Relaxed structures: TaRu2Al

In TaRu2Al, every Ru atom was replaced by Co, Ir or Pt. Each began in the structure of TaRu2Al, and the atoms and the lattice relaxed within its symmetry.

TaRu2Al (P4/mmm), relaxed in AM05 (VASP):
{"group": "P4/mmm", "cell": {"a": 3.08, "c": 6.036}, "sites": [["Al", "1c", 0.5, 0.5, 0], ["Ru", "2g", 0, 0, 0.2453], ["Ta", "1d", 0.5, 0.5, 0.5]]}

TaCo2Al (P4/mmm), relaxed in AM05 (VASP):
{"group": "P4/mmm", "cell": {"a": 2.774, "c": 6.464}, "sites": [["Al", "1c", 0.5, 0.5, 0], ["Co", "2g", 0, 0, 0.2274], ["Ta", "1d", 0.5, 0.5, 0.5]]}

TaCo2Al (P4/mmm), relaxed in LDA (SIESTA):
{"group": "P4/mmm", "cell": {"a": 2.752, "c": 6.389}, "sites": [["Al", "1c", 0.5, 0.5, 0], ["Co", "2g", 0, 0, 0.2266], ["Ta", "1d", 0.5, 0.5, 0.5]]}

TaIr2Al (P4/mmm), relaxed in AM05 (VASP):
{"group": "P4/mmm", "cell": {"a": 2.879, "c": 6.965}, "sites": [["Al", "1c", 0.5, 0.5, 0], ["Ir", "2g", 0, 0, 0.2289], ["Ta", "1d", 0.5, 0.5, 0.5]]}

TaIr2Al (P4/mmm), relaxed in r2SCAN (our DFT code):
{"group": "P4/mmm", "cell": {"a": 2.894, "c": 6.979}, "sites": [["Al", "1c", 0.5, 0.5, 0], ["Ir", "2g", 0, 0, 0.2273], ["Ta", "1d", 0.5, 0.5, 0.5]]}

TaIr2Al (P4/mmm), relaxed in LDA (SIESTA):
{"group": "P4/mmm", "cell": {"a": 2.864, "c": 6.911}, "sites": [["Al", "1c", 0.5, 0.5, 0], ["Ir", "2g", 0, 0, 0.2283], ["Ta", "1d", 0.5, 0.5, 0.5]]}

TaPt2Al (P4/mmm), relaxed in AM05 (VASP):
{"group": "P4/mmm", "cell": {"a": 2.858, "c": 7.336}, "sites": [["Al", "1c", 0.5, 0.5, 0], ["Pt", "2g", 0, 0, 0.2293], ["Ta", "1d", 0.5, 0.5, 0.5]]}

TaPt2Al (P4/mmm), relaxed in LDA (SIESTA):
{"group": "P4/mmm", "cell": {"a": 2.848, "c": 7.257}, "sites": [["Al", "1c", 0.5, 0.5, 0], ["Pt", "2g", 0, 0, 0.2283], ["Ta", "1d", 0.5, 0.5, 0.5]]}

TaCo2Al (P4/mmm), held on the lattice of TaRu2Al, spin-polarized, relaxed in PBEsol (our DFT code):
{"group": "P4/mmm", "cell": {"a": 3.085, "c": 6.042}, "sites": [["Al", "1c", 0.5, 0.5, 0], ["Co", "2g", 0, 0, 0.2562], ["Ta", "1d", 0.5, 0.5, 0.5]]}

TaCo2Al (P4/mmm), held on the lattice of TaRu2Al, spin-polarized, relaxed in AM05 (VASP):
{"group": "P4/mmm", "cell": {"a": 3.08, "c": 6.036}, "sites": [["Al", "1c", 0.5, 0.5, 0], ["Co", "2g", 0, 0, 0.2581], ["Ta", "1d", 0.5, 0.5, 0.5]]}

TaCo2Al (P4/mmm), held on the lattice of TaRu2Al, spin-polarized, relaxed in r2SCAN (our DFT code):
{"group": "P4/mmm", "cell": {"a": 3.098, "c": 6.062}, "sites": [["Al", "1c", 0.5, 0.5, 0], ["Co", "2g", 0, 0, 0.2543], ["Ta", "1d", 0.5, 0.5, 0.5]]}

TaCo2Al (P4/mmm), held on the lattice of TaRu2Al, spin-polarized, relaxed in LDA (SIESTA) (doubtful):
{"group": "P4/mmm", "cell": {"a": 3.065, "c": 6.013}, "sites": [["Al", "1c", 0.5, 0.5, 0], ["Co", "2g", 0, 0, 0.2605], ["Ta", "1d", 0.5, 0.5, 0.5]]}
